Relaxed structures: LiZrRhPb

In LiZrRhPb, every Zr atom was replaced by Ti or Hf. Each began in the structure of LiZrRhPb, and the atoms and the lattice relaxed within its symmetry.

LiZrRhPb (F-43m), relaxed in BLYP (VASP):
{"group": "F-43m", "cell": {"a": 6.672}, "sites": [["Li", "4a", 0, 0, 0], ["Pb", "4d", 0.25, 0.25, 0.75], ["Rh", "4b", 0, 0, 0.5], ["Zr", "4c", 0.25, 0.25, 0.25]]}

LiZrRhPb (F-43m), relaxed in rMS-RPBEl (VASP):
{"group": "F-43m", "cell": {"a": 6.531}, "sites": [["Li", "4a", 0, 0, 0], ["Pb", "4d", 0.25, 0.25, 0.75], ["Rh", "4b", 0, 0, 0.5], ["Zr", "4c", 0.25, 0.25, 0.25]]}

LiTiRhPb (F-43m), relaxed in BLYP (VASP):
{"group": "F-43m", "cell": {"a": 6.507}, "sites": [["Li", "4a", 0, 0, 0], ["Pb", "4d", 0.25, 0.25, 0.75], ["Rh", "4b", 0, 0, 0.5], ["Ti", "4c", 0.25, 0.25, 0.25]]}

LiTiRhPb (F-43m), relaxed in rMS-RPBEl (VASP):
{"group": "F-43m", "cell": {"a": 6.373}, "sites": [["Li", "4a", 0, 0, 0], ["Pb", "4d", 0.25, 0.25, 0.75], ["Rh", "4b", 0, 0, 0.5], ["Ti", "4c", 0.25, 0.25, 0.25]]}

LiTiRhPb (F-43m), relaxed in MS2 (GPAW):
{"group": "F-43m", "cell": {"a": 6.335}, "sites": [["Li", "4a", 0, 0, 0], ["Pb", "4d", 0.25, 0.25, 0.75], ["Rh", "4b", 0, 0, 0.5], ["Ti", "4c", 0.25, 0.25, 0.25]]}

LiHfRhPb (F-43m), relaxed in BLYP (VASP):
{"group": "F-43m", "cell": {"a": 6.641}, "sites": [["Hf", "4c", 0.25, 0.25, 0.25], ["Li", "4a", 0, 0, 0], ["Pb", "4d", 0.25, 0.25, 0.75], ["Rh", "4b", 0, 0, 0.5]]}

LiHfRhPb (F-43m), relaxed in rMS-RPBEl (VASP):
{"group": "F-43m", "cell": {"a": 6.492}, "sites": [["Hf", "4c", 0.25, 0.25, 0.25], ["Li", "4a", 0, 0, 0], ["Pb", "4d", 0.25, 0.25, 0.75], ["Rh", "4b", 0, 0, 0.5]]}

LiHfRhPb (F-43m), relaxed in MS2 (GPAW):
{"group": "F-43m", "cell": {"a": 6.459}, "sites": [["Hf", "4c", 0.25, 0.25, 0.25], ["Li", "4a", 0, 0, 0], ["Pb", "4d", 0.25, 0.25, 0.75], ["Rh", "4b", 0, 0, 0.5]]}

LiTiRhPb (F-43m), held on the lattice of LiZrRhPb, relaxed in r2SCAN (our DFT code):
{"group": "F-43m", "cell": {"a": 6.524}, "sites": [["Li", "4a", 0, 0, 0], ["Pb", "4d", 0.25, 0.25, 0.75], ["Rh", "4b", 0, 0, 0.5], ["Ti", "4c", 0.25, 0.25, 0.25]]}

LiTiRhPb (F-43m), held on the lattice of LiZrRhPb, relaxed in BLYP (VASP):
{"group": "F-43m", "cell": {"a": 6.672}, "sites": [["Li", "4a", 0, 0, 0], ["Pb", "4d", 0.25, 0.25, 0.75], ["Rh", "4b", 0, 0, 0.5], ["Ti", "4c", 0.25, 0.25, 0.25]]}

LiTiRhPb (F-43m), held on the lattice of LiZrRhPb, relaxed in rMS-RPBEl (VASP):
{"group": "F-43m", "cell": {"a": 6.531}, "sites": [["Li", "4a", 0, 0, 0], ["Pb", "4d", 0.25, 0.25, 0.75], ["Rh", "4b", 0, 0, 0.5], ["Ti", "4c", 0.25, 0.25, 0.25]]}

LiTiRhPb (F-43m), held on the lattice of LiZrRhPb, relaxed in MS2 (GPAW):
{"group": "F-43m", "cell": {"a": 6.495}, "sites": [["Li", "4a", 0, 0, 0], ["Pb", "4d", 0.25, 0.25, 0.75], ["Rh", "4b", 0, 0, 0.5], ["Ti", "4c", 0.25, 0.25, 0.25]]}
